Computed properties of RuCo5Ni4 (Pm)

The starting structure is that of Co (P6_3/mmc), with 2/5 of the Co replaced by Ni and 1/10 of the Co replaced by Ru in one ordered arrangement.

We optimised the atoms and lattice with plane-wave r2SCAN in our DFT code, keeping the symmetry. We then ran the hybrid HSE06 (our DFT code) on the result. For comparison we relaxed it with PBEsol (our DFT code) and the machine-learned potential MACE-MPA-0.

Computing times, on virtual CPUs of a shared AMD EPYC server
Method | k-points | One run
r2SCAN (our DFT code) | 8×9×6 | 2 min on 4 CPUs
r2SCAN (VASP) | 8×9×6 | not given
PBEsol (our DFT code) | 8×9×6 | 2.2 min on 2 CPUs
r2SCAN+rVV10 (our DFT code) | 8×9×6 | 3 min on 2 CPUs
HSE06 (our DFT code) | 8×9×6 | 3.8 min on 16 CPUs
HISS (our DFT code) | 8×9×6 | 3.7 min on 16 CPUs
MACE-MPA-0 | n/a | under 1 s on 1 CPU
One run is the wall time to compute the 10-atom cell from scratch, at fixed geometry with those k-points, plus any analysis of its bands, orbitals and charges, which differs between methods.

r2SCAN tends to overstate a metal's moments. HSE06 tends to make a metal's bands too wide and its moments too large, so a GGA is often nearer to measurement. The density of states is a broadened average over interpolated bands, and can be 20% or more from the value at the Fermi level itself. Bulk RuCo5Ni4 was computed with parallel spins. At its relaxed geometry under PBEsol, one antiparallel start ends about 35 meV per magnetic atom higher, and no other order was tried.

{"space_group": "Pm (No. 6)", "abc_angstrom": [4.302, 4.058, 6.659], "angles": [90, 108.73, 90], "sites": [["Co", "1a", 0.916, 0, 0.1991], ["Co", "1b", 0.6672, 0.5, 0.9927], ["Co", "1b", 0.0668, 0.5, 0.7919], ["Co", "1a", 0.1323, 0, 0.5984], ["Co", "1a", 0.5387, 0, 0.409], ["Ni", "1a", 0.3278, 0, 0.9926], ["Ni", "1a", 0.7317, 0, 0.8015], ["Ni", "1b", 0.4744, 0.5, 0.6056], ["Ni", "1b", 0.873, 0.5, 0.4068], ["Ru", "1b", 0.272, 0.5, 0.2023]]}

Property | r2SCAN | PBEsol | MACE-MPA-0 | HSE06
Formation energy (eV/atom) | 0.013 | 0.044 | 0.055 | n/a
Bulk modulus (GPa) | n/a | n/a | 215 | n/a
Density of states within 0.4 eV of E_F (states/eV per atom) | 0.74 | 1.14 | n/a | 0.31

At 0 K, MACE-MPA-0 finds no imaginary vibration in a supercell of 80 atoms.